Crystal record: VRu3Te6 (R-3)

This crystal was modelled from Ti2Te3 (R-3) by replacing Ti by Ru, then replacing 25% of the Ru by V in an ordered pattern.

How was it computed?
The geometry is from PBEsol (420 eV cutoff) under symmetry constraints. Values from the hybrid HSE06 and the machine-learned potential PET-OMat-S follow a separate relaxation.

Computing times, on virtual CPUs of a shared AMD EPYC server
Method | k-points | One run
PBEsol | 6×6×6 | 66 s on 1 CPU
r2SCAN | 6×6×6 | 58 s on 1 CPU
HSE06 | 6×6×6 | 56 s on 8 CPUs
PET-OMat-S | n/a | under 1 s on 1 CPU
PBEsol+DMFT (w2dynamics) | 6×6×6 | not given
One run is the wall time to compute the 10-atom cell from scratch, at fixed geometry with those k-points, plus any analysis of its bands, orbitals and charges, which differs between methods. DMFT's k-points and times are for primitive cells, which can have fewer atoms, and one run covers its bands and all the iterations of its loop.

HSE06 tends to make a metal's bands too wide and its moments too large, so a GGA is often nearer to measurement. The density of states is a broadened average over interpolated bands, and can be 20% or more from the value at the Fermi level itself.

What does the calculation predict?
Formation energy (eV/atom): PBEsol gives −0.235, HSE06 gives −0.388, PET-OMat-S gives −0.208
Volume per atom (Å³): PBEsol gives 21.72, HSE06 gives 21.95, PET-OMat-S gives 22.57
Bulk modulus (GPa): PBEsol gives 94, PET-OMat-S gives 78
Density of states within 0.4 eV of E_F (states/eV per atom): PBEsol gives 0.50, HSE06 gives 0.28
Shear modulus (GPa): PBEsol gives 54, PET-OMat-S gives 43

It has no band gap in PBEsol, and the states at the Fermi level are mainly Te p, Ru d and V d. It has none in HSE06 either. Dynamical mean-field theory (PBEsol+DMFT in w2dynamics; U = 4.7 eV and J = 0.62 eV on Ru d; U = 4.9 eV and J = 0.64 eV on V d; a static U of 2 eV on Te p) describes the paramagnet at 600 K. Such results depend on U and J, and some true Mott insulators stay metals. The paramagnet is a Fermi liquid. It has a mass enhancement of 1.3 and no large unscreened d moment.

What is known of its stability?
At 0 K, PBEsol finds no imaginary vibration at the zone centre.

Where are the atoms?
The crystal is trigonal (R-3). Its primitive cell in POSCAR format:
VRu3Te6
1.0
-3.4821 5.1712 2.0104
3.4821 5.1712 2.0104
0 5.1712 -4.0207
V Ru Te
1 3 6
Direct
0 0 0
0.5 0.5 0.5
0.8392 0.8392 0.8392
0.1608 0.1608 0.1608
0.4304 0.7365 0.0826
0.5696 0.2635 0.9174
0.7365 0.0826 0.4304
0.2635 0.9174 0.5696
0.0826 0.4304 0.7365
0.9174 0.5696 0.2635